Computed properties of Ga8N (I4/mmm)

This crystal was modelled from Fe8N (I4/mmm) by replacing Fe by Ga.

How was it computed?
VASP relaxed the cell in PBEsol, with PBE PAW potentials (N, Ga_d), a 520 eV cutoff, Gaussian smearing of 0.1 eV. A copy was also relaxed with the machine-learned potential SevenNet-0.

Computing times, on virtual CPUs of a shared AMD EPYC server
Method | k-points | One run
PBEsol (VASP) | 8×8×8 | 2.1 min on 4 CPUs
r2SCAN (VASP) | 8×8×8 | 2.8 min on 8 CPUs
OFR2 (VASP) | 8×8×8 | 2.5 min on 8 CPUs
SevenNet-0 | n/a | under 1 s on 1 CPU
One run is the wall time to compute the 9-atom cell from scratch, at fixed geometry with those k-points, plus any analysis of its bands, orbitals and charges, which differs between methods.

A machine-learned potential finds that this structure, once disturbed, distorts and gains at least 115 meV per atom. The density of states is a broadened average over interpolated bands, and can be 20% or more from the value at the Fermi level itself.

Where are the atoms?
The crystal is tetragonal (I4/mmm). Its primitive cell in POSCAR format:
Ga8N
1.0
-3.2793 3.2793 3.4489
3.2793 -3.2793 3.4489
3.2793 3.2793 -3.4489
N Ga
1 8
Direct
0 0 0
0.75 0.25 0.5
0.25 0.75 0.5
0.2968 0.2968 0
0.7032 0.7032 0
0.2391 0.2391 0.4783
0.7609 0.7609 0.5217
0.2391 0.7609 0
0.7609 0.2391 0

What is known of its stability?
At 0 K, SevenNet-0 finds a vibration that is very soft or unstable. In PBEsol it is unstable against its elements.

What does the calculation predict?
Formation energy (eV/atom): PBEsol gives 0.132, SevenNet-0 gives 0.108
Volume per atom (Å³): PBEsol gives 16.48, SevenNet-0 gives 17.08
Density of states within 0.4 eV of E_F (states/eV per atom): PBEsol gives 0.36

It has no band gap in PBEsol, and the states at the Fermi level are mainly Ga p and Ga s.